Relaxed structures: CuHg2AlSe4

In CuHg2AlSe4, one Hg atom in 8 (site 1 of 2) was replaced by Ga, Cd or In. All runs used one cell of 32 atoms, in which the atoms and the lattice relaxed.

CuHg2AlSe4 (I-4), relaxed in r2SCAN+SOC (our DFT code):
{"group": "I-4", "cell": {"a": 5.901, "c": 11.527}, "sites": [["Al", "2c", 0, 0.5, 0.25], ["Cu", "2a", 0, 0, 0], ["Hg", "2b", 0, 0, 0.5], ["Hg", "2d", 0, 0.5, 0.75], ["Se", "8g", 0.2112, 0.251, 0.1244]]}

CuHg2AlSe4 (I-4), relaxed in revPBE0+SOC (our DFT code):
{"group": "I-4", "cell": {"a": 5.921, "c": 11.727}, "sites": [["Al", "2c", 0, 0.5, 0.25], ["Cu", "2a", 0, 0, 0], ["Hg", "2b", 0, 0, 0.5], ["Hg", "2d", 0, 0.5, 0.75], ["Se", "8g", 0.2152, 0.2542, 0.126]]}

CuHg2AlSe4 (I-4), relaxed in LDA (CP2K):
{"group": "I-4", "cell": {"a": 5.827, "c": 11.401}, "sites": [["Al", "2c", 0, 0.5, 0.25], ["Cu", "2a", 0, 0, 0], ["Hg", "2b", 0, 0, 0.5], ["Hg", "2d", 0, 0.5, 0.75], ["Se", "8g", 0.2114, 0.2488, 0.1234]]}

Ga substituting for Hg (site 1 of 2) in CuHg2AlSe4 (I-4), 1 in 8, relaxed in r2SCAN (our DFT code):
{"group": "I-4", "cell": {"a": 8.381, "c": 22.9}, "sites": [["Al", "8g", 0.2437, 0.2489, 0.3767], ["Cu", "4e", 0, 0, 0.2456], ["Cu", "4f", 0, 0.5, 0.5011], ["Ga", "2b", 0, 0, 0.5], ["Hg", "2a", 0, 0, 0], ["Hg", "2c", 0, 0.5, 0.25], ["Hg", "2d", 0, 0.5, 0.75], ["Hg", "8g", 0.2446, 0.2532, 0.1269], ["Se", "8g", 0.0181, 0.7483, 0.5578], ["Se", "8g", 0.0221, 0.7296, 0.0611], ["Se", "8g", 0.0227, 0.2273, 0.3105], ["Se", "8g", 0.0248, 0.2352, 0.8148]]}

Ga substituting for Hg (site 1 of 2) in CuHg2AlSe4 (I-4), 1 in 8, relaxed in PBEsol (our DFT code):
{"group": "I-4", "cell": {"a": 8.303, "c": 22.872}, "sites": [["Al", "8g", 0.2459, 0.2493, 0.376], ["Cu", "4e", 0, 0, 0.2461], ["Cu", "4f", 0, 0.5, 0.501], ["Ga", "2b", 0, 0, 0.5], ["Hg", "2a", 0, 0, 0], ["Hg", "2c", 0, 0.5, 0.25], ["Hg", "2d", 0, 0.5, 0.75], ["Hg", "8g", 0.2453, 0.747, 0.3744], ["Se", "8g", 0.0173, 0.7433, 0.558], ["Se", "8g", 0.0199, 0.234, 0.814], ["Se", "8g", 0.0199, 0.7291, 0.061], ["Se", "8g", 0.0208, 0.2268, 0.3101]]}

Ga substituting for Hg (site 1 of 2) in CuHg2AlSe4 (I-4), 1 in 8, relaxed in HSE06 (our DFT code):
{"group": "I-4", "cell": {"a": 8.371, "c": 23.128}, "sites": [["Al", "8g", 0.2432, 0.2491, 0.3765], ["Cu", "4e", 0, 0, 0.2452], ["Cu", "4f", 0, 0.5, 0.5005], ["Ga", "2b", 0, 0, 0.5], ["Hg", "2a", 0, 0, 0], ["Hg", "2c", 0, 0.5, 0.25], ["Hg", "2d", 0, 0.5, 0.75], ["Hg", "8g", 0.245, 0.2537, 0.1262], ["Se", "8g", 0.0182, 0.7511, 0.5582], ["Se", "8g", 0.0213, 0.23, 0.3112], ["Se", "8g", 0.0215, 0.7326, 0.0618], ["Se", "8g", 0.0236, 0.239, 0.8158]]}

Cd substituting for Hg (site 1 of 2) in CuHg2AlSe4 (I-4), 1 in 8, relaxed in r2SCAN (our DFT code):
{"group": "I-4", "cell": {"a": 8.362, "c": 23.06}, "sites": [["Al", "8g", 0.2497, 0.7501, 0.6249], ["Cd", "2b", 0, 0, 0.5], ["Cu", "4e", 0, 0, 0.2497], ["Cu", "4f", 0, 0.5, 0.0001], ["Hg", "2a", 0, 0, 0], ["Hg", "2c", 0, 0.5, 0.25], ["Hg", "2d", 0, 0.5, 0.75], ["Hg", "8g", 0.2495, 0.2497, 0.6248], ["Se", "8g", 0.0203, 0.2308, 0.8125], ["Se", "8g", 0.0206, 0.7304, 0.0622], ["Se", "8g", 0.0208, 0.2303, 0.3121], ["Se", "8g", 0.0212, 0.7328, 0.5617]]}

Cd substituting for Hg (site 1 of 2) in CuHg2AlSe4 (I-4), 1 in 8, relaxed in PBEsol (our DFT code):
{"group": "I-4", "cell": {"a": 8.299, "c": 22.966}, "sites": [["Al", "8g", 0.2497, 0.7501, 0.625], ["Cd", "2b", 0, 0, 0.5], ["Cu", "4e", 0, 0, 0.2497], ["Cu", "4f", 0, 0.5, 0], ["Hg", "2a", 0, 0, 0], ["Hg", "2c", 0, 0.5, 0.25], ["Hg", "2d", 0, 0.5, 0.75], ["Hg", "8g", 0.2495, 0.7505, 0.3753], ["Se", "8g", 0.0182, 0.2302, 0.812], ["Se", "8g", 0.0187, 0.7298, 0.0617], ["Se", "8g", 0.0188, 0.2297, 0.3116], ["Se", "8g", 0.0193, 0.732, 0.5612]]}

Cd substituting for Hg (site 1 of 2) in CuHg2AlSe4 (I-4), 1 in 8, relaxed in HSE06 (our DFT code):
{"group": "I-4", "cell": {"a": 8.341, "c": 23.316}, "sites": [["Al", "8g", 0.2498, 0.2501, 0.875], ["Cd", "2b", 0, 0, 0.5], ["Cu", "4e", 0, 0, 0.2499], ["Cu", "4f", 0, 0.5, 0.5001], ["Hg", "2a", 0, 0, 0], ["Hg", "2c", 0, 0.5, 0.25], ["Hg", "2d", 0, 0.5, 0.75], ["Hg", "8g", 0.2495, 0.2498, 0.6248], ["Se", "8g", 0.0195, 0.2337, 0.8129], ["Se", "8g", 0.0198, 0.7336, 0.0628], ["Se", "8g", 0.02, 0.2336, 0.3128], ["Se", "8g", 0.0205, 0.7351, 0.5626]]}

Cd substituting for Hg (site 1 of 2) in CuHg2AlSe4 (I-4), 1 in 8, relaxed in revPBE0+SOC (our DFT code):
{"group": "I-4", "cell": {"a": 8.369, "c": 23.477}, "sites": [["Al", "8g", 0.2496, 0.25, 0.8749], ["Cd", "2b", 0, 0, 0.5], ["Cu", "4e", 0, 0, 0.2501], ["Cu", "4f", 0, 0.5, 0], ["Hg", "2a", 0, 0, 0], ["Hg", "2c", 0, 0.5, 0.25], ["Hg", "2d", 0, 0.5, 0.75], ["Hg", "8g", 0.2495, 0.2499, 0.6249], ["Se", "8g", 0.0191, 0.2347, 0.813], ["Se", "8g", 0.0195, 0.7348, 0.0631], ["Se", "8g", 0.0197, 0.2348, 0.313], ["Se", "8g", 0.0203, 0.7357, 0.563]]}

In substituting for Hg (site 1 of 2) in CuHg2AlSe4 (I-4), 1 in 8, relaxed in r2SCAN (our DFT code):
{"group": "I-4", "cell": {"a": 8.426, "c": 22.977}, "sites": [["Al", "8g", 0.2477, 0.2511, 0.3753], ["Cu", "4e", 0, 0, 0.2484], ["Cu", "4f", 0, 0.5, 0.5001], ["Hg", "2a", 0, 0, 0], ["Hg", "2c", 0, 0.5, 0.25], ["Hg", "2d", 0, 0.5, 0.75], ["Hg", "8g", 0.2411, 0.2514, 0.1278], ["In", "2b", 0, 0, 0.5], ["Se", "8g", 0.0188, 0.7347, 0.5618], ["Se", "8g", 0.0229, 0.2292, 0.3113], ["Se", "8g", 0.0232, 0.7303, 0.0613], ["Se", "8g", 0.0238, 0.2323, 0.8128]]}

In substituting for Hg (site 1 of 2) in CuHg2AlSe4 (I-4), 1 in 8, relaxed in PBEsol (our DFT code):
{"group": "I-4", "cell": {"a": 8.349, "c": 22.926}, "sites": [["Al", "8g", 0.2483, 0.7488, 0.1252], ["Cu", "4e", 0, 0, 0.2488], ["Cu", "4f", 0, 0.5, 0.0001], ["Hg", "2a", 0, 0, 0], ["Hg", "2c", 0, 0.5, 0.25], ["Hg", "2d", 0, 0.5, 0.75], ["Hg", "8g", 0.2433, 0.2518, 0.1268], ["In", "2b", 0, 0, 0.5], ["Se", "8g", 0.0174, 0.7316, 0.5618], ["Se", "8g", 0.0202, 0.2314, 0.812], ["Se", "8g", 0.0206, 0.229, 0.3109], ["Se", "8g", 0.0207, 0.7302, 0.061]]}

In substituting for Hg (site 1 of 2) in CuHg2AlSe4 (I-4), 1 in 8, relaxed in r2SCAN+SOC (our DFT code):
{"group": "I-4", "cell": {"a": 8.402, "c": 22.991}, "sites": [["Al", "8g", 0.2482, 0.2514, 0.3751], ["Cu", "4e", 0, 0, 0.2486], ["Cu", "4f", 0, 0.5, 0.5001], ["Hg", "2a", 0, 0, 0], ["Hg", "2c", 0, 0.5, 0.25], ["Hg", "2d", 0, 0.5, 0.75], ["Hg", "8g", 0.2415, 0.2514, 0.1276], ["In", "2b", 0, 0, 0.5], ["Se", "8g", 0.0184, 0.7343, 0.562], ["Se", "8g", 0.0222, 0.23, 0.3114], ["Se", "8g", 0.0223, 0.7311, 0.0614], ["Se", "8g", 0.0226, 0.2327, 0.8126]]}

In substituting for Hg (site 1 of 2) in CuHg2AlSe4 (I-4), 1 in 8, relaxed in HSE06 (our DFT code):
{"group": "I-4", "cell": {"a": 8.402, "c": 23.245}, "sites": [["Al", "8g", 0.2478, 0.2513, 0.3751], ["Cu", "4e", 0, 0, 0.2486], ["Cu", "4f", 0, 0.5, 0.0003], ["Hg", "2a", 0, 0, 0], ["Hg", "2c", 0, 0.5, 0.25], ["Hg", "2d", 0, 0.5, 0.75], ["Hg", "8g", 0.2421, 0.2512, 0.127], ["In", "2b", 0, 0, 0.5], ["Se", "8g", 0.0185, 0.7371, 0.5622], ["Se", "8g", 0.0217, 0.2326, 0.3121], ["Se", "8g", 0.0222, 0.7336, 0.0621], ["Se", "8g", 0.0225, 0.2354, 0.8134]]}

In substituting for Hg (site 1 of 2) in CuHg2AlSe4 (I-4), 1 in 8, relaxed in LDA (CP2K):
{"group": "I-4", "cell": {"a": 8.277, "c": 22.809}, "sites": [["Al", "8g", 0.2482, 0.7502, 0.1255], ["Cu", "4e", 0, 0, 0.2494], ["Cu", "4f", 0, 0.5, 0.0004], ["Hg", "2a", 0, 0, 0], ["Hg", "2c", 0, 0.5, 0.25], ["Hg", "2d", 0, 0.5, 0.75], ["Hg", "8g", 0.2453, 0.2514, 0.1263], ["In", "2b", 0, 0, 0.5], ["Se", "8g", 0.0179, 0.7295, 0.5622], ["Se", "8g", 0.0189, 0.2308, 0.8116], ["Se", "8g", 0.0202, 0.7305, 0.0615], ["Se", "8g", 0.0203, 0.2296, 0.3113]]}
